Relaxed structures: LaMg5Ga2

In LaMg5Ga2, every La atom was replaced by Ca or Sr. Each began in the structure of LaMg5Ga2, and the atoms and the lattice relaxed within its symmetry.

LaMg5Ga2 (Immm), relaxed in r2SCAN (VASP):
{"group": "Immm", "cell": {"a": 4.355, "b": 8.171, "c": 10.311}, "sites": [["Ga", "4j", 0, 0.5, 0.2683], ["La", "2a", 0, 0, 0], ["Mg", "2d", 0, 0.5, 0], ["Mg", "8l", 0, 0.1822, 0.3442]]}

CaMg5Ga2 (Immm), relaxed in PBEsol (VASP):
{"group": "Immm", "cell": {"a": 4.078, "b": 8.41, "c": 10.521}, "sites": [["Ca", "2a", 0, 0, 0], ["Ga", "4j", 0, 0.5, 0.2676], ["Mg", "2d", 0, 0.5, 0], ["Mg", "8l", 0, 0.189, 0.3477]]}

SrMg5Ga2 (Immm), relaxed in PBEsol (VASP):
{"group": "Immm", "cell": {"a": 4.403, "b": 8.203, "c": 10.446}, "sites": [["Ga", "4j", 0, 0.5, 0.2612], ["Mg", "2d", 0, 0.5, 0], ["Mg", "8l", 0, 0.1829, 0.3428], ["Sr", "2a", 0, 0, 0]]}
